Relaxed structures: TaNbC2

Films of TaNbC2 with (100) faces were cut to different thicknesses. Each has the bulk's composition, and bare surfaces. The in-plane lattice was held at the bulk's, and all atoms relaxed.

TaNbC2 (C2/m), relaxed in PBEsol (Quantum ESPRESSO):
{"group": "C2/m", "cell": {"a": 13.682, "b": 3.147, "c": 6.284, "beta": 103.33}, "sites": [["C", "4i", 0.0008, 0, 0.7533], ["C", "4i", 0.1666, 0.5, 0.0808], ["C", "4i", 0.1667, 0.5, 0.5861], ["Nb", "2d", 0, 0.5, 0.5], ["Nb", "4i", 0.1665, 0, 0.3364], ["Ta", "2b", 0, 0.5, 0], ["Ta", "4i", 0.167, 0, 0.8308]]}

The (100) surface of TaNbC2 (C2/m), 4.4 Å film, relaxed in PBEsol (Quantum ESPRESSO):
8
Lattice="3.1469 0 0 0 6.2837 0 0 0 15.2273" pbc="T T F"
C 1.573 0.014 6.526
C 1.573 3.119 6.45
Ta 0 1.589 6.603
Nb 0 4.685 6.609
Nb 1.573 3.168 8.619
Ta 1.573 6.264 8.625
C 0 1.555 8.701
C 0 4.734 8.777

The (100) surface of TaNbC2 (C2/m), 11.1 Å film, relaxed in PBEsol (Quantum ESPRESSO):
20
Lattice="3.1469 0 0 0 6.2837 0 0 0 21.891" pbc="T T F"
C 1.573 3.117 6.436
C 1.573 0.016 6.462
Ta 0 1.57 6.635
Nb 0 4.702 6.627
C 0 1.556 8.716
Nb 1.573 3.179 8.725
C 0 4.724 8.725
Ta 1.573 6.243 8.731
C 1.573 0.025 10.935
Ta 0 1.569 10.945
Nb 0 4.711 10.945
C 1.573 3.114 10.956
C 0 1.582 13.175
Ta 1.573 3.179 13.16
C 0 4.698 13.166
Nb 1.573 6.243 13.166
Ta 0 1.568 15.256
Nb 0 4.72 15.264
C 1.573 3.122 15.429
C 1.573 0.022 15.455

The (100) surface of TaNbC2 (C2/m), 17.8 Å film, relaxed in PBEsol (Quantum ESPRESSO):
32
Lattice="3.1469 0 0 0 6.2837 0 0 0 28.5546" pbc="T T F"
C 1.573 3.112 6.436
C 1.573 0.014 6.464
Ta 0 1.567 6.629
Nb 0 4.698 6.625
C 0 1.553 8.704
Nb 1.573 3.177 8.735
C 0 4.722 8.712
Ta 1.573 6.24 8.743
C 1.573 0.017 10.938
Nb 0 4.703 10.924
Ta 0 1.57 10.954
C 1.573 3.115 10.96
C 0 4.693 13.143
C 0 1.583 13.152
Ta 1.573 3.158 13.194
Nb 1.573 6.26 13.187
C 1.573 0.015 15.412
Ta 0 1.55 15.361
C 1.573 3.125 15.403
Nb 0 4.732 15.368
Nb 1.573 0.005 17.63
C 0 1.593 17.594
Ta 1.573 3.139 17.601
C 0 4.691 17.616
Nb 0 1.531 19.82
Ta 0 4.752 19.812
C 1.573 6.27 19.843
C 1.573 3.155 19.85
Nb 1.573 0.01 21.93
Ta 1.573 3.141 21.926
C 0 1.596 22.119
C 0 4.694 22.09
